Relaxed structures: Mo2S3Te

One point defect at a time was put into Mo2S3Te: Mo-on-S antisite (site 1 of 6); Li interstitial. The perfect cell has 36 atoms. Its lattice was held, and the atoms relaxed.

A neutral Mo-on-S antisite (site 1 of 6) in Mo2S3Te (P3m1), 36-atom cell, spin-polarized, relaxed in rev-vdW-DF2 (VASP):
{"group": "P31m", "cell": {"a": 5.642, "c": 25.458}, "sites": [["Mo", "1a", 0, 0, 0.1244], ["Mo", "1a", 0, 0, 0.3078], ["Mo", "1a", 0, 0, 0.6225], ["Mo", "2b", "1/3", "2/3", 0.1253], ["Mo", "2b", "1/3", "2/3", 0.6224], ["Mo", "3c", 0, 0.6667, 0.8608], ["Mo", "3c", 0, 0.669, 0.3816], ["S", "1a", 0, 0, 0.4411], ["S", "1a", 0, 0, 0.8017], ["S", "2b", "1/3", "2/3", 0.3206], ["S", "2b", "1/3", "2/3", 0.4418], ["S", "2b", "1/3", "2/3", 0.8017], ["S", "3c", 0, 0.6652, 0.0657], ["S", "3c", 0, 0.6667, 0.6829], ["S", "3c", 0, 0.6667, 0.5619], ["Te", "1a", 0, 0, 0.9377], ["Te", "2b", "1/3", "2/3", 0.9376], ["Te", "3c", 0, 0.6704, 0.2023]]}

A neutral Li interstitial in Mo2S3Te (P3m1), 36-atom cell, relaxed in rev-vdW-DF2 (VASP):
{"group": "P31m", "cell": {"a": 5.642, "c": 25.458}, "sites": [["Li", "1a", 0, 0, 0.2728], ["Mo", "1a", 0, 0, 0.1108], ["Mo", "1a", 0, 0, 0.3921], ["Mo", "1a", 0, 0, 0.6226], ["Mo", "2b", "1/3", "2/3", 0.1109], ["Mo", "2b", "1/3", "2/3", 0.3923], ["Mo", "2b", "1/3", "2/3", 0.6226], ["Mo", "3c", 0, 0.6667, 0.8542], ["S", "1a", 0, 0, 0.7953], ["S", "2b", "1/3", "2/3", 0.7953], ["S", "3c", 0, 0.3331, 0.4524], ["S", "3c", 0, 0.3379, 0.3317], ["S", "3c", 0, 0.6665, 0.0517], ["S", "3c", 0, 0.6667, 0.6832], ["S", "3c", 0, 0.6667, 0.5625], ["Te", "1a", 0, 0, 0.9309], ["Te", "2b", "1/3", "2/3", 0.9309], ["Te", "3c", 0, 0.6649, 0.188]]}
